Relaxed structures from a DFT study of Ti on B's site in BN (F-43m)

They can include metastable forms, forms that only their symmetry keeps from distorting, and reference structures, such as a clean host or a free molecule. Many lattices were held, and may come from another functional.

A supercell with the defect (31 B, 32 N and 1 Ti atoms, charge +1), relaxed in r2SCAN:
64
Lattice="0 7.2267 0 -7.2267 0 0 0 0 7.2267" pbc="T T T"
B -3.614 0 0
Ti 0 0 0
B -5.373 1.853 0.009
B -3.614 3.613 0
B 0 3.613 0
B -1.854 5.373 0.009
N -2.713 0.903 0.904
N -4.495 2.732 0.906
N -0.904 2.712 0.904
N -6.323 4.514 0.904
N -2.732 4.495 0.906
N -4.515 6.323 0.904
N -6.183 1.044 1.045
N -1.045 6.182 1.045
B -3.608 1.814 1.815
B -5.413 3.619 1.815
B -1.814 3.608 1.815
B -3.619 5.412 1.815
B -5.373 0.008 1.854
B -7.218 1.853 1.854
B -0.009 5.373 1.854
B -1.854 7.218 1.854
N -4.495 0.906 2.732
N -0.904 0.903 2.713
N -6.321 2.732 2.732
N -2.711 2.71 2.711
N -4.516 4.516 2.711
N -0.906 4.495 2.732
N -6.323 6.323 2.713
N -2.732 6.321 2.732
B -3.614 0 3.614
B 0 0 3.614
B -5.413 1.814 3.619
B -1.814 1.814 3.608
B -3.614 3.613 3.614
B 0 3.613 3.614
B -5.413 5.412 3.608
B -1.814 5.412 3.619
N -6.323 0.903 4.515
N -2.732 0.906 4.495
N -4.516 2.71 4.517
N -0.906 2.732 4.495
N -6.321 4.495 4.495
N -2.711 4.516 4.517
N -4.495 6.321 4.495
N -0.904 6.323 4.515
B -1.854 0.008 5.374
B -3.619 1.814 5.413
B -0.009 1.853 5.374
B -5.413 3.608 5.413
B -1.814 3.619 5.413
B -7.218 5.373 5.374
B -3.608 5.412 5.413
B -5.373 7.218 5.374
N -1.045 1.044 6.183
N -6.183 6.182 6.183
N -4.515 0.903 6.324
N -6.323 2.712 6.324
N -2.732 2.732 6.321
N -4.495 4.495 6.321
N -0.904 4.514 6.324
N -2.713 6.323 6.324
B -1.854 1.853 7.219
B -5.373 5.373 7.219

A supercell with the defect (107 B, 108 N and 1 Ti atoms, charge +1), relaxed in r2SCAN:
216
Lattice="0 10.84 0 -10.84 0 0 0 0 10.84" pbc="T T T"
B -7.216 0 0
B -3.624 0 0
B -5.42 1.811 0
B -8.979 1.861 0.008
B -7.209 3.631 0
B -3.631 3.631 0
B 0 3.624 0
B -9.029 5.42 0
B -5.42 5.42 0
B -1.811 5.42 0
B -7.209 7.209 0
B -3.63 7.21 0
B 0 7.216 0
B -5.42 9.029 0
B -1.86 8.98 0.008
N -6.321 0.905 0.905
N -2.716 0.904 0.904
N -8.099 2.741 0.907
N -4.52 2.714 0.905
N -0.904 2.716 0.904
N -9.935 4.519 0.905
N -6.317 4.523 0.905
N -2.714 4.52 0.905
N -8.126 6.32 0.905
N -4.523 6.317 0.905
N -0.905 6.321 0.905
N -9.936 8.124 0.904
N -6.32 8.126 0.905
N -2.741 8.099 0.907
N -8.124 9.936 0.904
N -4.519 9.935 0.905
N -9.792 1.048 1.049
N -1.046 9.794 1.046
B -5.42 0 1.811
B -7.208 1.816 1.816
B -3.623 1.814 1.813
B -9.024 3.632 1.816
B -5.419 3.618 1.81
B -1.814 3.623 1.814
B -7.222 5.421 1.81
B -3.618 5.419 1.81
B 0 5.42 1.811
B -9.026 7.217 1.813
B -5.421 7.222 1.81
B -1.816 7.208 1.816
B -7.217 9.026 1.814
B -3.632 9.024 1.816
B -8.979 0.008 1.861
B -10.832 1.861 1.861
B -0.008 8.98 1.86
B -1.86 10.832 1.86
N -8.098 0.907 2.742
N -4.52 0.905 2.714
N -0.904 0.904 2.716
N -9.933 2.742 2.742
N -6.318 2.715 2.715
N -2.712 2.712 2.712
N -8.125 4.522 2.715
N -4.517 4.517 2.712
N -0.905 4.52 2.714
N -9.935 6.32 2.714
N -6.323 6.323 2.712
N -2.715 6.318 2.715
N -8.128 8.128 2.712
N -4.522 8.125 2.715
N -0.907 8.099 2.741
N -9.936 9.936 2.716
N -6.32 9.935 2.714
N -2.741 9.933 2.741
B -7.209 0 3.631
B -3.63 0 3.63
B 0 0 3.624
B -9.024 1.816 3.632
B -5.418 1.81 3.618
B -1.813 1.814 3.623
B -7.222 3.618 3.617
B -3.616 3.617 3.616
B 0 3.631 3.631
B -9.03 5.422 3.618
B -5.42 5.42 3.616
B -1.81 5.419 3.618
B -7.223 7.224 3.616
B -3.617 7.223 3.617
B 0 7.21 3.63
B -9.026 9.027 3.623
B -5.421 9.03 3.618
B -1.816 9.024 3.632
N -9.935 0.905 4.519
N -6.317 0.905 4.524
N -2.714 0.905 4.52
N -8.125 2.715 4.522
N -4.517 2.712 4.517
N -0.905 2.714 4.52
N -9.935 4.523 4.524
N -6.322 4.518 4.518
N -2.712 4.517 4.517
N -8.128 6.323 4.517
N -4.518 6.322 4.518
N -0.905 6.317 4.523
N -9.935 8.126 4.52
N -6.323 8.128 4.517
N -2.715 8.125 4.522
N -8.126 9.935 4.52
N -4.523 9.935 4.523
N -0.905 9.935 4.519
B -9.029 0 5.42
B -5.42 0 5.42
B -1.811 0 5.42
B -7.222 1.81 5.421
B -3.618 1.81 5.418
B 0 1.811 5.42
B -9.03 3.618 5.421
B -5.42 3.616 5.42
B -1.81 3.618 5.419
B -7.224 5.42 5.42
B -3.616 5.42 5.42
B 0 5.42 5.42
B -9.03 7.222 5.418
B -5.42 7.224 5.42
B -1.81 7.222 5.421
B -7.222 9.03 5.419
B -3.618 9.03 5.421
B 0 9.029 5.42
N -8.126 0.905 6.32
N -4.524 0.905 6.317
N -0.905 0.905 6.321
N -9.935 2.714 6.32
N -6.323 2.712 6.323
N -2.715 2.715 6.318
N -8.128 4.517 6.323
N -4.518 4.518 6.322
N -0.905 4.523 6.317
N -9.935 6.317 6.317
N -6.322 6.322 6.322
N -2.712 6.323 6.323
N -8.125 8.125 6.318
N -4.517 8.128 6.323
N -0.905 8.126 6.32
N -9.935 9.935 6.321
N -6.317 9.935 6.317
N -2.714 9.935 6.32
B -7.209 0 7.209
B -3.631 0 7.209
B 0 0 7.216
B -9.026 1.814 7.217
B -5.421 1.81 7.222
B -1.816 1.816 7.208
B -7.224 3.617 7.224
B -3.617 3.618 7.222
B 0 3.631 7.209
B -9.03 5.419 7.222
B -5.42 5.42 7.224
B -1.81 5.421 7.222
B -7.222 7.223 7.222
B -3.616 7.224 7.223
B 0 7.209 7.209
B -9.024 9.024 7.208
B -5.419 9.03 7.222
B -1.814 9.026 7.217
N -9.936 0.904 8.124
N -6.32 0.905 8.126
N -2.742 0.907 8.098
N -8.128 2.712 8.128
N -4.522 2.715 8.125
N -0.907 2.741 8.099
N -9.935 4.52 8.126
N -6.323 4.517 8.128
N -2.715 4.522 8.125
N -8.125 6.318 8.125
N -4.517 6.323 8.128
N -0.905 6.32 8.126
N -9.933 8.098 8.098
N -6.318 8.125 8.125
N -2.712 8.128 8.128
N -8.099 9.933 8.099
N -4.52 9.935 8.126
N -0.904 9.936 8.124
B -5.42 0 9.029
B -1.861 0.008 8.979
B -7.217 1.814 9.026
B -3.632 1.816 9.024
B -0.008 1.861 8.979
B -9.026 3.623 9.026
B -5.421 3.618 9.03
B -1.816 3.632 9.024
B -7.222 5.419 9.03
B -3.618 5.422 9.03
B 0 5.42 9.029
B -9.024 7.208 9.024
B -5.418 7.222 9.03
B -1.813 7.217 9.026
B -10.832 8.979 8.979
B -7.208 9.024 9.024
B -3.623 9.027 9.026
B -8.979 10.832 8.979
N -1.049 1.048 9.792
N -9.792 9.791 9.792
N -8.124 0.904 9.936
N -4.519 0.905 9.935
N -9.936 2.716 9.936
N -6.32 2.714 9.935
N -2.742 2.742 9.933
N -8.126 4.52 9.935
N -4.524 4.523 9.935
N -0.905 4.519 9.935
N -9.935 6.321 9.935
N -6.317 6.317 9.935
N -2.714 6.32 9.935
N -8.098 8.098 9.933
N -4.52 8.126 9.935
N -0.904 8.124 9.936
N -6.321 9.935 9.935
N -2.716 9.936 9.936
Ti -10.837 0.003 10.837
B -1.861 1.861 10.832
B -8.979 8.979 10.832

A supercell with the defect (31 B, 32 N and 1 Ti atoms, charge +1), relaxed in HSE06 with r2SCAN's correction to the forces for the k-mesh:
64
Lattice="0 7.1949 0 -7.1949 0 0 0 0 7.1949" pbc="T T T"
Ti 0 0 0
B -5.348 1.847 0.007
B -1.845 5.35 0.007
N -2.701 0.899 0.9
N -4.476 2.719 0.903
N -0.9 2.699 0.9
N -6.296 4.494 0.9
N -2.721 4.474 0.903
N -4.495 6.294 0.9
N -6.157 1.038 1.039
N -1.041 6.154 1.041
B -5.348 0.009 1.845
B -7.186 1.847 1.845
B -3.591 1.807 1.805
B -5.388 3.603 1.805
B -1.805 3.593 1.805
B -0.007 5.35 1.845
B -3.602 5.39 1.805
B -1.845 7.188 1.845
N -4.476 0.901 2.721
N -0.9 0.899 2.701
N -6.294 2.719 2.721
N -2.7 2.698 2.7
N -4.497 4.495 2.7
N -0.903 4.474 2.721
N -6.296 6.294 2.701
N -2.721 6.292 2.721
B -7.194 0.001 3.596
B -3.597 0.001 3.597
B -5.388 1.807 3.601
B -1.805 1.807 3.591
B -7.194 3.598 3.597
B -3.596 3.598 3.596
B -5.388 5.39 3.591
B -1.805 5.39 3.602
N -6.296 0.899 4.495
N -2.721 0.901 4.476
N -4.497 2.698 4.497
N -0.903 2.719 4.476
N -6.294 4.474 4.476
N -2.7 4.495 4.497
N -4.476 6.292 4.476
N -0.9 6.294 4.495
B -1.845 0.009 5.348
B -0.007 1.847 5.348
B -7.186 5.35 5.348
B -5.348 7.188 5.348
B -3.601 1.807 5.388
B -5.388 3.594 5.388
B -1.805 3.603 5.388
B -3.591 5.39 5.388
N -1.039 1.038 6.157
N -6.157 6.156 6.157
N -4.495 0.899 6.296
N -6.296 2.7 6.296
N -2.721 2.719 6.294
N -4.476 4.474 6.294
N -0.9 4.494 6.296
N -2.701 6.294 6.296
B -3.596 0.001 7.194
B -1.845 1.847 7.186
B -7.194 3.598 7.194
B -3.597 3.598 7.194
B -5.348 5.35 7.186

A supercell with the defect (31 B, 32 N and 1 Ti atoms, charge +1), relaxed in PBEsol with r2SCAN's correction to the forces for the k-mesh:
64
Lattice="0 7.2134 0 -7.2134 0 0 0 0 7.2134" pbc="T T T"
B -5.363 1.85 0.005
B -1.848 5.366 0.005
N -2.709 0.901 0.903
N -4.488 2.726 0.906
N -0.903 2.706 0.903
N -6.313 4.505 0.903
N -2.727 4.486 0.906
N -4.507 6.31 0.903
N -6.171 1.042 1.045
N -1.043 6.17 1.043
B -5.363 0.007 1.848
B -3.601 1.812 1.81
B -7.206 1.85 1.848
B -5.402 3.612 1.81
B -1.81 3.603 1.81
B -3.61 5.404 1.81
B -0.005 5.366 1.848
B -1.848 7.208 1.848
N -4.488 0.903 2.728
N -0.903 0.901 2.709
N -6.31 2.726 2.728
N -2.707 2.705 2.707
N -4.509 4.507 2.707
N -0.906 4.486 2.727
N -6.313 6.31 2.709
N -2.727 6.308 2.727
B -7.212 0.001 3.606
B -3.606 0.001 3.606
B -5.402 1.812 3.61
B -1.81 1.812 3.601
B -7.212 3.608 3.606
B -3.606 3.608 3.606
B -5.402 5.404 3.601
B -1.81 5.404 3.61
N -6.313 0.901 4.507
N -2.728 0.904 4.488
N -4.509 2.705 4.509
N -0.906 2.726 4.488
N -6.31 4.486 4.488
N -2.707 4.507 4.509
N -4.488 6.308 4.488
N -0.903 6.31 4.507
B -1.848 0.007 5.363
B -3.61 1.812 5.402
B -0.005 1.85 5.363
B -5.402 3.603 5.402
B -1.81 3.612 5.402
B -7.206 5.365 5.363
B -3.601 5.404 5.402
B -5.363 7.208 5.363
N -1.045 1.042 6.171
N -6.171 6.168 6.171
N -4.507 0.901 6.313
N -6.313 2.706 6.313
N -2.728 2.726 6.31
N -4.488 4.486 6.31
N -0.903 4.505 6.313
N -2.709 6.31 6.313
Ti -7.211 0.003 7.211
B -3.606 0.001 7.212
B -1.848 1.85 7.206
B -7.212 3.608 7.212
B -3.606 3.608 7.212
B -5.363 5.365 7.206
